Ba4InGaSb2Se10 (Cm)

Ba4InGaSb2Se10 was built from Ba2InSbSe5 (Cmc21) by replacing 50% of the In by Ga in an ordered pattern.

Method
Structure relaxed by LDA in the program VASP. Also run on that structure: the hybrid HSE06@PBE (GPAW). Relaxed separately: the machine-learned potential PET-OMAD-S.

Computing times, on virtual CPUs of a shared server
Method | k-points | One run
LDA (VASP) | 5×5×2 | not given
r2SCAN (VASP) | 5×5×2 | not given
HSE06@PBE (GPAW) | 3×3×1 | 3.6 min on 6 CPUs
PET-OMAD-S | n/a | under 1 s on 1 CPU
One run is the wall time to compute the 18-atom cell from scratch, at fixed geometry with those k-points, plus any analysis of its bands, orbitals and charges, which differs between methods.

The HSE06@PBE k-mesh misses a band edge, which was reached by a step of 0.09 eV along the LDA bands.

Structure
The crystal is monoclinic (Cm). Its primitive cell in POSCAR format:
Ba4InGaSb2Se10
1.0
-4.2133 0 0
-2.1066 -9.379 -0.0026
0 0.0036 12.8467
Se Ga In Sb Ba
10 1 1 2 4
Direct
0.9544 0.0912 0.5628
0.0468 0.9064 0.0442
0.7162 0.5676 0.1679
0.2837 0.4325 0.6682
0.6854 0.6291 0.8691
0.3103 0.3794 0.3653
0.6444 0.7112 0.5029
0.3536 0.2929 0.0017
0.4982 0.0037 0.7824
0.5047 0.9907 0.271
0.5632 0.8736 0.9402
0.4406 0.1189 0.4455
0.784 0.432 0.5234
0.2133 0.5735 0.0239
0.8872 0.2257 0.1855
0.1133 0.7733 0.6902
0.8715 0.257 0.8137
0.1293 0.7414 0.3118

Properties
Method | Band gap (eV) | Formation energy (eV/atom) | Volume per atom (Å³) | Bulk modulus (GPa)
LDA | 0.48 | −1.187 | 28.20 | n/a
HSE06@PBE | 1.16 | n/a | n/a | n/a
PET-OMAD-S | n/a | −1.177 | 28.85 | 38

In LDA the gap is indirect; the valence edge is mainly Se p.

Stability
At 0 K, PET-OMAD-S finds no imaginary vibration in a supercell of 72 atoms.